Relaxed structures: Ge4SSe3

In Ge4SSe3, every Ge atom was replaced by Cd, Sn or Pb. Each began in the structure of Ge4SSe3, and the atoms and the lattice relaxed within its symmetry.

Ge4SSe3 (Cmmm), unstable to distortion according to a learned potential, relaxed in PBEsol (GPAW):
{"group": "Cmmm", "cell": {"a": 7.788, "b": 10.997, "c": 3.889}, "sites": [["Ge", "4g", 0.2428, 0.5, 0], ["Ge", "4j", 0, 0.2539, 0.5], ["S", "2c", 0, 0.5, 0.5], ["Se", "2d", 0, 0, 0.5], ["Se", "4e", 0.25, 0.25, 0]]}

Ge4SSe3 (Cmmm), unstable to distortion according to a learned potential, relaxed in SOGGA (VASP):
{"group": "Cmmm", "cell": {"a": 7.745, "b": 10.934, "c": 3.866}, "sites": [["Ge", "4g", 0.2425, 0.5, 0], ["Ge", "4j", 0, 0.254, 0.5], ["S", "2c", 0, 0.5, 0.5], ["Se", "2d", 0, 0, 0.5], ["Se", "4e", 0.25, 0.25, 0]]}

Cd4SSe3 (Cmmm), relaxed in r2SCAN (VASP):
{"group": "Cmmm", "cell": {"a": 7.977, "b": 11.274, "c": 3.989}, "sites": [["Cd", "4g", 0.2441, 0.5, 0], ["Cd", "4j", 0, 0.2531, 0.5], ["S", "2c", 0, 0.5, 0.5], ["Se", "2d", 0, 0, 0.5], ["Se", "4e", 0.25, 0.25, 0]]}

Cd4SSe3 (Cmmm), relaxed in PBEsol (GPAW):
{"group": "Cmmm", "cell": {"a": 7.876, "b": 11.145, "c": 3.926}, "sites": [["Cd", "4g", 0.2434, 0.5, 0], ["Cd", "4j", 0, 0.2533, 0.5], ["S", "2c", 0, 0.5, 0.5], ["Se", "2d", 0, 0, 0.5], ["Se", "4e", 0.25, 0.25, 0]]}

Cd4SSe3 (Cmmm), relaxed in SOGGA (VASP):
{"group": "Cmmm", "cell": {"a": 7.866, "b": 11.129, "c": 3.919}, "sites": [["Cd", "4g", 0.2432, 0.5, 0], ["Cd", "4j", 0, 0.2533, 0.5], ["S", "2c", 0, 0.5, 0.5], ["Se", "2d", 0, 0, 0.5], ["Se", "4e", 0.25, 0.25, 0]]}

Sn4SSe3 (Cmmm), relaxed in r2SCAN (VASP):
{"group": "Cmmm", "cell": {"a": 8.437, "b": 11.929, "c": 4.22}, "sites": [["S", "2c", 0, 0.5, 0.5], ["Se", "2d", 0, 0, 0.5], ["Se", "4e", 0.25, 0.25, 0], ["Sn", "4g", 0.2435, 0.5, 0], ["Sn", "4j", 0, 0.2536, 0.5]]}

Sn4SSe3 (Cmmm), relaxed in PBEsol (GPAW):
{"group": "Cmmm", "cell": {"a": 8.325, "b": 11.778, "c": 4.166}, "sites": [["S", "2c", 0, 0.5, 0.5], ["Se", "2d", 0, 0, 0.5], ["Se", "4e", 0.25, 0.25, 0], ["Sn", "4g", 0.2429, 0.5, 0], ["Sn", "4j", 0, 0.2538, 0.5]]}

Sn4SSe3 (Cmmm), relaxed in SOGGA (VASP):
{"group": "Cmmm", "cell": {"a": 8.283, "b": 11.725, "c": 4.149}, "sites": [["S", "2c", 0, 0.5, 0.5], ["Se", "2d", 0, 0, 0.5], ["Se", "4e", 0.25, 0.25, 0], ["Sn", "4g", 0.2427, 0.5, 0], ["Sn", "4j", 0, 0.254, 0.5]]}

Pb4SSe3 (Cmmm), relaxed in SOGGA (VASP):
{"group": "Cmmm", "cell": {"a": 8.519, "b": 12.046, "c": 4.258}, "sites": [["Pb", "4g", 0.2433, 0.5, 0], ["Pb", "4j", 0, 0.2535, 0.5], ["S", "2c", 0, 0.5, 0.5], ["Se", "2d", 0, 0, 0.5], ["Se", "4e", 0.25, 0.25, 0]]}

Sn4SSe3 (Cmmm), held on the lattice of Ge4SSe3, relaxed in r2SCAN (VASP):
{"group": "Cmmm", "cell": {"a": 7.871, "b": 11.121, "c": 3.933}, "sites": [["S", "2c", 0, 0.5, 0.5], ["Se", "2d", 0, 0, 0.5], ["Se", "4e", 0.25, 0.25, 0], ["Sn", "4g", 0.2421, 0.5, 0], ["Sn", "4j", 0, 0.2541, 0.5]]}

Sn4SSe3 (Cmmm), held on the lattice of Ge4SSe3, relaxed in PBEsol (GPAW):
{"group": "Cmmm", "cell": {"a": 7.787, "b": 10.998, "c": 3.89}, "sites": [["S", "2c", 0, 0.5, 0.5], ["Se", "2d", 0, 0, 0.5], ["Se", "4e", 0.25, 0.25, 0], ["Sn", "4g", 0.2415, 0.5, 0], ["Sn", "4j", 0, 0.2544, 0.5]]}

Sn4SSe3 (Cmmm), held on the lattice of Ge4SSe3, relaxed in SOGGA (VASP):
{"group": "Cmmm", "cell": {"a": 7.743, "b": 10.934, "c": 3.868}, "sites": [["S", "2c", 0, 0.5, 0.5], ["Se", "2d", 0, 0, 0.5], ["Se", "4e", 0.25, 0.25, 0], ["Sn", "4g", 0.2412, 0.5, 0], ["Sn", "4j", 0, 0.2545, 0.5]]}
